Relaxed structures: CsNpCuS3

A uniaxial stress strained CsNpCuS3 along [010]. Positive strain is tensile. The atoms and the rest of the lattice relaxed, so that the only stress is the imposed one.

CsNpCuS3 (Cmcm), spin-polarized, relaxed in LDA:
{"group": "Cmcm", "cell": {"a": 3.876, "b": 14.826, "c": 9.967}, "sites": [["Cs", "4c", 0, 0.2602, 0.75], ["Cu", "4c", 0, 0.4663, 0.25], ["Np", "4a", 0, 0, 0], ["S", "4c", 0, 0.0533, 0.25], ["S", "8f", 0, 0.3856, 0.0582]]}

CsNpCuS3 (Cmcm), +1% uniaxial strain along [010], spin-polarized, relaxed in PBEsol:
{"group": "Cmcm", "cell": {"a": 3.916, "b": 15.259, "c": 10.061}, "sites": [["Cs", "4c", 0, 0.2595, 0.75], ["Cu", "4c", 0, 0.4674, 0.25], ["Np", "4a", 0, 0, 0], ["S", "4c", 0, 0.053, 0.25], ["S", "8f", 0, 0.388, 0.0585]]}

CsNpCuS3 (Cmcm), +2% uniaxial strain along [010], spin-polarized, relaxed in PBEsol:
{"group": "Cmcm", "cell": {"a": 3.909, "b": 15.41, "c": 10.05}, "sites": [["Cs", "4c", 0, 0.2594, 0.75], ["Cu", "4c", 0, 0.4678, 0.25], ["Np", "4a", 0, 0, 0], ["S", "4c", 0, 0.0531, 0.25], ["S", "8f", 0, 0.3888, 0.0588]]}

CsNpCuS3 (Cmcm), +3% uniaxial strain along [010], spin-polarized, relaxed in PBEsol:
{"group": "Cmcm", "cell": {"a": 3.903, "b": 15.561, "c": 10.039}, "sites": [["Cs", "4c", 0, 0.2592, 0.75], ["Cu", "4c", 0, 0.4683, 0.25], ["Np", "4a", 0, 0, 0], ["S", "4c", 0, 0.0531, 0.25], ["S", "8f", 0, 0.3896, 0.0592]]}

CsNpCuS3 (Cmcm), +3% uniaxial strain along [010], spin-polarized, relaxed in LDA:
{"group": "Cmcm", "cell": {"a": 3.853, "b": 15.272, "c": 9.929}, "sites": [["Cs", "4c", 0, 0.2598, 0.75], ["Cu", "4c", 0, 0.4679, 0.25], ["Np", "4a", 0, 0, 0], ["S", "4c", 0, 0.0539, 0.25], ["S", "8f", 0, 0.388, 0.0593]]}

CsNpCuS3 (Cmcm), +3% uniaxial strain along [010], other dimensions held, spin-polarized, relaxed in PBEsol:
{"group": "Cmcm", "cell": {"a": 3.924, "b": 15.561, "c": 10.073}, "sites": [["Cs", "4c", 0, 0.2591, 0.75], ["Cu", "4c", 0, 0.4686, 0.25], ["Np", "4a", 0, 0, 0], ["S", "4c", 0, 0.0529, 0.25], ["S", "8f", 0, 0.3902, 0.0593]]}
